Relaxed structures: LaAl2Si2

One point defect at a time was put into LaAl2Si2: Al-on-Si antisite; Al interstitial. The perfect cell has 45 atoms. Its lattice was held, and the atoms relaxed.

LaAl2Si2 (P-3m1), relaxed in r2SCAN+SOC:
{"group": "P-3m1", "cell": {"a": 4.228, "c": 7.038}, "sites": [["Al", "2d", "1/3", "2/3", 0.6348], ["La", "1a", 0, 0, 0], ["Si", "2d", "1/3", "2/3", 0.2746]]}

A neutral Al-on-Si antisite in LaAl2Si2 (P-3m1), 45-atom cell, relaxed in r2SCAN:
{"group": "R3m", "cell": {"a": 12.683, "c": 21.123}, "sites": [["Al", "3a", 0, 0, 0.0094], ["Al", "3a", 0, 0, 0.1338], ["Al", "3a", 0, 0, 0.3432], ["Al", "3a", 0, 0, 0.6777], ["Al", "9b", 0.2207, 0.4415, 0.7671], ["Al", "9b", 0.2221, 0.4443, 0.1003], ["Al", "9b", 0.2222, 0.1111, 0.7674], ["Al", "18c", 0.0006, 0.3336, 0.6775], ["La", "9b", 0.1079, 0.554, 0.8893], ["La", "9b", 0.1107, 0.2213, 0.555], ["La", "9b", 0.1107, 0.2214, 0.8889], ["Si", "3a", 0, 0, 0.4636], ["Si", "3a", 0, 0, 0.7976], ["Si", "9b", 0.2217, 0.1109, 0.6472], ["Si", "9b", 0.222, 0.444, 0.6459], ["Si", "9b", 0.2221, 0.4442, 0.9805], ["Si", "18c", 0.0012, 0.3337, 0.4642]]}

A neutral Al-on-Si antisite in LaAl2Si2 (P-3m1), 45-atom cell, relaxed in PBEsol:
{"group": "R3m", "cell": {"a": 12.639, "c": 20.754}, "sites": [["Al", "3a", 0, 0, 0.008], ["Al", "3a", 0, 0, 0.1353], ["Al", "3a", 0, 0, 0.3419], ["Al", "3a", 0, 0, 0.6769], ["Al", "9b", 0.2206, 0.4412, 0.7681], ["Al", "9b", 0.2221, 0.1111, 0.7686], ["Al", "9b", 0.2222, 0.4443, 0.1011], ["Al", "18c", 0.0005, 0.3337, 0.6764], ["La", "9b", 0.1072, 0.5536, 0.8895], ["La", "9b", 0.1106, 0.2211, 0.5551], ["La", "9b", 0.1109, 0.2217, 0.8888], ["Si", "3a", 0, 0, 0.4647], ["Si", "3a", 0, 0, 0.7992], ["Si", "9b", 0.2216, 0.1108, 0.6461], ["Si", "9b", 0.2221, 0.4442, 0.6445], ["Si", "9b", 0.2222, 0.4443, 0.9789], ["Si", "18c", 0.0011, 0.3335, 0.4656]]}

A neutral Al-on-Si antisite in LaAl2Si2 (P-3m1), 45-atom cell, relaxed in r2SCAN+SOC:
{"group": "R3m", "cell": {"a": 12.684, "c": 21.113}, "sites": [["Al", "3a", 0, 0, 0.0094], ["Al", "3a", 0, 0, 0.1339], ["Al", "3a", 0, 0, 0.3432], ["Al", "3a", 0, 0, 0.6777], ["Al", "9b", 0.2207, 0.4415, 0.7671], ["Al", "9b", 0.2221, 0.4443, 0.1004], ["Al", "9b", 0.2222, 0.1111, 0.7674], ["Al", "18c", 0.0006, 0.3336, 0.6774], ["La", "9b", 0.1079, 0.554, 0.8893], ["La", "9b", 0.1106, 0.2213, 0.555], ["La", "9b", 0.1107, 0.2215, 0.8889], ["Si", "3a", 0, 0, 0.4636], ["Si", "3a", 0, 0, 0.7976], ["Si", "9b", 0.2217, 0.1109, 0.6472], ["Si", "9b", 0.222, 0.444, 0.646], ["Si", "9b", 0.2221, 0.4441, 0.9804], ["Si", "18c", 0.0012, 0.3336, 0.4642]]}

A neutral Al interstitial in LaAl2Si2 (P-3m1), 45-atom cell, relaxed in r2SCAN:
{"group": "R-3m", "cell": {"a": 12.683, "c": 21.123}, "sites": [["Al", "3a", 0, 0, 0], ["Al", "18h", 0.099, 0.5495, 0.7145], ["Al", "18h", 0.1101, 0.5551, 0.0444], ["Al", "18h", 0.1103, 0.2207, 0.7107], ["La", "3b", 0, 0, 0.5], ["La", "6c", 0, 0, 0.1615], ["La", "18g", 0, 0.3361, 0.5], ["Si", "18h", 0.1082, 0.2164, 0.5903], ["Si", "18h", 0.1109, 0.2219, 0.258], ["Si", "18h", 0.111, 0.5555, 0.5953]]}

A neutral Al interstitial in LaAl2Si2 (P-3m1), 45-atom cell, relaxed in PBEsol:
{"group": "R-3m", "cell": {"a": 12.639, "c": 20.754}, "sites": [["Al", "3a", 0, 0, 0], ["Al", "18h", 0.0983, 0.5491, 0.7158], ["Al", "18h", 0.1097, 0.5549, 0.0455], ["Al", "18h", 0.1104, 0.2208, 0.7114], ["La", "3b", 0, 0, 0.5], ["La", "6c", 0, 0, 0.162], ["La", "18g", 0, 0.3359, 0.5], ["Si", "18h", 0.108, 0.2159, 0.5886], ["Si", "18h", 0.1108, 0.2215, 0.2566], ["Si", "18h", 0.111, 0.2221, 0.9276]]}

A neutral Al interstitial in LaAl2Si2 (P-3m1), 45-atom cell, relaxed in r2SCAN+SOC:
{"group": "R-3m", "cell": {"a": 12.684, "c": 21.113}, "sites": [["Al", "3a", 0, 0, 0], ["Al", "18h", 0.099, 0.5495, 0.7146], ["Al", "18h", 0.1102, 0.5551, 0.0445], ["Al", "18h", 0.1103, 0.2207, 0.7108], ["La", "3b", 0, 0, 0.5], ["La", "6c", 0, 0, 0.1616], ["La", "18g", 0, 0.3361, 0.5], ["Si", "18h", 0.1082, 0.2164, 0.5902], ["Si", "18h", 0.1109, 0.2219, 0.258], ["Si", "18h", 0.111, 0.5555, 0.5953]]}
